NbRhPt4 (F-43m)

NbRhPt4 was derived from NbRhCu4 (F-43m) by replacing Cu by Pt.

Method
r2SCAN: meta-GGA DFT (our DFT code), gave the structure
HSE06: hybrid DFT (our DFT code), relaxed for itself
PBEsol: plane-wave DFT (our DFT code), relaxed for itself
SevenNet-0: machine-learned potential, relaxed for itself

Computing times, on virtual CPUs of a shared AMD EPYC server
Method | k-points | One run
r2SCAN (our DFT code) | 9×9×9 | 50 s on 1 CPU
r2SCAN (VASP) | 9×9×9 | not given
PBEsol (our DFT code) | 9×9×9 | 32 s on 1 CPU
TM (VASP) | 9×9×9 | not given
r2SCAN+rVV10 (our DFT code) | 9×9×9 | 33 s on 1 CPU
HSE06 (our DFT code) | 7×7×7 | 51 s on 4 CPUs
SevenNet-0 | n/a | under 1 s on 1 CPU
One run is the wall time to compute the 6-atom cell from scratch, at fixed geometry with those k-points, plus any analysis of its bands, orbitals and charges, which differs between methods.

A machine-learned potential finds that this structure, once disturbed, distorts and gains at least 247 meV per atom. HSE06 tends to make a metal's bands too wide and its moments too large, so a GGA is often nearer to measurement. The density of states is a broadened average over interpolated bands, and can be 20% or more from the value at the Fermi level itself.

Properties
Property | r2SCAN | HSE06 | PBEsol | SevenNet-0
Formation energy (eV/atom) | −0.166 | −0.215 | −0.129 | −0.119
Volume per atom (Å³) | 16.11 | 15.89 | 15.86 | 16.64
Bulk modulus (GPa) | n/a | 265 | 266 | n/a
Density of states at E_F (states/eV per atom) | 0.84 | 0.46 | 0.88 | n/a
Shear modulus (GPa) | n/a | n/a | 105 | n/a
Debye temperature from elasticity (K) | n/a | n/a | 329 | n/a
Highest phonon at Γ (cm⁻¹) | 310 | 316 | 317 | 280

It has no band gap in r2SCAN, and the states at the Fermi level are mainly Pt d and Rh d. It has none in HSE06 either. The hybrid sX-LDA in the program VASP has no result, as it failed a test of convergence.

Stability
At 0 K, r2SCAN finds it unstable, with imaginary vibration at the zone centre (down to 60i cm⁻¹).

Structure
The crystal is cubic (F-43m). Its primitive cell in extended XYZ format, in Å:
6
Lattice="0 3.6426 3.6426 3.6426 0 3.6426 3.6426 3.6426 0" pbc="T T T"
Pt 4.551 2.734 4.551
Pt 4.551 4.551 2.734
Pt 2.734 2.734 2.734
Pt 2.734 4.551 4.551
Nb 0 0 0
Rh 5.464 5.464 5.464